Monoclinic Au4InSn from first principles

The starting structure is that of Au5Sn (R32), with 1/5 of the Au replaced by In in one ordered arrangement.

How was it computed?
PBEsol: plane-wave DFT (GPAW), gave the structure

Computing times, on virtual CPUs of a shared server
Method | k-points | One run
PBEsol (GPAW) | 9×9×7 | 2.2 min on 8 CPUs
r2SCAN+rVV10 (VASP) | 9×9×7 | not given
One run is the wall time to compute the 6-atom cell from scratch, at fixed geometry with those k-points, plus any analysis of its bands, orbitals and charges, which differs between methods.

A machine-learned potential finds that this structure, once disturbed, distorts and gains at least 10 meV per atom. The density of states is a broadened average over interpolated bands, and can be 20% or more from the value at the Fermi level itself. A review of the runs doubts the volume per atom, density of states and formation energy from PBE (CP2K), as this method may have relaxed the cell to another structure than the given one.

What does the calculation predict?
Method | Formation energy (eV/atom) | Volume per atom (Å³) | Density of states at E_F (states/eV per atom)
PBEsol | −0.122 | 19.36 | 0.31

It has no band gap in PBEsol. Local-orbital PBEsol in the program SIESTA has no result, as it relaxes the parent to another structure. The machine-learned potential MACE-MPA-0 has no result, as it relaxes the parent to another structure.

What is known of its stability?
Local-orbital PBE in the program CP2K relaxes the crystal into a higher symmetry, or very nearly so.

Where are the atoms?
The crystal is monoclinic (C2). Its primitive cell in extended XYZ format, in Å:
6
Lattice="4.3433 -2.4624 -0.2765 4.3433 2.4624 -0.2765 -3.2275 0 5.636" pbc="T T T"
In 2.73 1.465 2.542
Sn 4.343 -2.28 -0.276
Au 2.562 0.194 5.186
Au 1.284 -1.017 2.648
Au 4.175 -1.017 2.435
Au 2.897 0.194 -0.103